Crystal record: Al5GaAs4Sb2 (Cm)

Al5GaAs4Sb2 was modelled from Al3As2Sb (Imm2; itself made from AlAs by substitution) by replacing 16.7% of the Al by Ga in an ordered pattern.

Method
The geometry is from r2SCAN (our DFT code, 500 eV cutoff) under symmetry constraints. Single-point runs followed with the hybrid r2SCANh (VASP). Values from PBE (our DFT code) follow a separate relaxation.

Computing times, on virtual CPUs of a shared Intel Xeon (Granite Rapids) server
Method | k-points | One run
r2SCAN (our DFT code) | 4×4×4 | 1.9 min on 2 CPUs
r2SCAN (VASP) | 4×4×4 | not given
PBE (our DFT code) | 4×4×4 | 2.5 min on 1 CPU
r2SCAN+D3(BJ) (VASP) | 4×4×4 | not given
r2SCANh (VASP) | 2×2×2 | not given
One run is the wall time to compute the 12-atom cell from scratch, at fixed geometry with those k-points, plus any analysis of its bands, orbitals and charges, which differs between methods.

The hardness isn't simulated, but is estimated as 0.151 times the shear modulus, by Teter's empirical rule. In tests on known covalent crystals, that was typically within 20% of the measured hardness, and at times 50% off. It leaves out the hardening of real samples by alloying, dopants and other defects.

Properties
Property | r2SCAN | r2SCANh | PBE
Band gap (eV) | 1.37 | 1.84 | 1.01
Formation energy (eV/atom) | −0.471 | n/a | −0.352
Volume per atom (Å³) | 24.87 | n/a | 25.56
Bulk modulus (GPa) | n/a | n/a | 59
Vickers hardness estimate (GPa) | n/a | n/a | 5.4
Harmonic-mean electron mass (m_e) | 0.350 | n/a | 0.085

In r2SCAN the gap is nearly direct in this ordered cell; the valence edge is mainly Sb p and As p.

Stability
At 0 K, PBE finds no imaginary vibration at the zone centre.

Structure
The crystal is monoclinic (Cm). Its primitive cell in extended XYZ format, in Å:
12
Lattice="-4.1275 0 -5.8364 -4.1275 0 5.8364 2.0637 6.1942 2.9182" pbc="T T T"
Ga -4.128 0 -5.711
Al -4.127 0 0.162
Al -4.129 4.014 5.764
Al -4.126 4.018 -0.071
Al -2.062 2.177 2.847
Al -6.193 2.18 2.845
As -2.063 4.102 4.385
As -2.065 4.11 -1.459
As -4.126 2.093 1.467
As -0.001 2.084 1.459
Sb -2.071 0 -1.467
Sb -6.185 0 -1.466